CaMg2V2O8 (R3m)

This crystal was built from Ca3V2O8 (R-3m) by replacing 66.7% of the Ca by Mg in an ordered pattern.

HSE06: hybrid DFT (VASP), gave the structure
r2SCAN: meta-GGA DFT (VASP), relaxed for itself
PBEsol: plane-wave DFT (VASP), relaxed for itself

Computing times, on virtual CPUs of a shared Intel Xeon server
Method | k-points | One run
HSE06 (VASP) | 2×2×2 | 9 min on 2 CPUs
PBEsol (VASP) | 6×6×6 | 3.4 min on 1 CPU
r2SCAN (VASP) | 6×6×6 | 4.4 min on 2 CPUs
HSE06+BSE (VASP) | 5×5×5 | 11 min on 16 CPUs
One run is the wall time to compute the 13-atom cell from scratch, at fixed geometry with those k-points, plus any analysis of its bands, orbitals and charges, which differs between methods. Semilocal runs correct the energies, forces and stresses of HSE06 (VASP) for a coarse k-mesh, and a single run's time leaves them out. The time of a method with +BSE in its name includes its semilocal bands and screening, but not the run whose gap it borrows.

A machine-learned potential finds that this structure, once disturbed, distorts and gains at least 101 meV per atom. Optical values are for the mean permittivity over polarisations, from direct transitions, broadened by 0.1 eV or more, and lack excitons, local fields and phonons. They have a k-mesh of their own (8×8×8), which can leave them a few per cent off. For HSE06 they come from its own bands, often on a coarser mesh. The onset of absorption is not the band gap. In tests on known crystals, it was typically 23% too low in PBEsol and 8% too low in r2SCAN, but 9% too high with the hybrid HSE06. In tests on transparent crystals, the index at 589 nm was typically 11% too high in PBEsol and 6% too high in r2SCAN, and 3 or 4% off with the hybrid HSE06. The HSE06 k-mesh is coarse, which can put its gap about 0.1 eV off.

{"space_group": "R3m (No. 160, hexagonal axes)", "abc_angstrom": [5.601, 5.601, 17.063], "angles": [90, 90, 120], "sites": [["O", "3a", 0, 0, 0.2967], ["O", "3a", 0, 0, 0.6973], ["O", "9b", 0.1636, 0.3273, 0.0938], ["O", "9b", 0.5047, 0.0094, 0.2448], ["Mg", "3a", 0, 0, 0.9978], ["Mg", "3a", 0, 0, 0.1766], ["Ca", "3a", 0, 0, 0.819], ["V", "3a", 0, 0, 0.3937], ["V", "3a", 0, 0, 0.6029]]}

Property | Method and value
Band gap (eV) | HSE06 gives 4.56, r2SCAN gives 3.23, PBEsol gives 2.90
Formation energy (eV/atom) | HSE06 gives −2.639, r2SCAN gives −2.787, PBEsol gives −2.615
Volume per atom (Å³) | HSE06 gives 11.89, r2SCAN gives 11.91, PBEsol gives 11.82
Onset of strong absorption (10 per μm), in eV | HSE06 gives 5.19, r2SCAN gives 3.82, PBEsol gives 3.50
Reflectance at 589 nm (%) | HSE06 gives 10.8, r2SCAN gives 14.1, PBEsol gives 16.3
Refractive index at 589 nm | HSE06 gives 1.98, r2SCAN gives 2.20, PBEsol gives 2.36

In HSE06 the gap is indirect; the valence edge is mainly O p; the conduction edge is mainly V d. Excitons were added by the Bethe-Salpeter equation (HSE06+BSE, in VASP), on PBEsol bands moved rigidly to the gap of HSE06. In tests, such excitons' binding energies lay up to 35% above those of published calculations. The ions are held still. In a polar crystal their screening weakens the real binding, at times severalfold if it is well under 1 eV. The equation's k-mesh and limited bands can put its refractive index 5% off, or 10% near the absorption edge. HSE06's gap is often 1 to 3 eV too narrow in a wide-gap crystal, and about 1 eV in a thin film, which puts the excitons too low by as much, and an index up to 15% too high. In HSE06+BSE, the lowest direct exciton's binding energy is 1.66 eV, the lowest bright exciton's energy is 3.53 eV, the onset of strong absorption is 3.69 eV and the mean refractive index at 589 nm is 2.09. The binding energy counts from the smallest direct gap, and that exciton is dark or weak.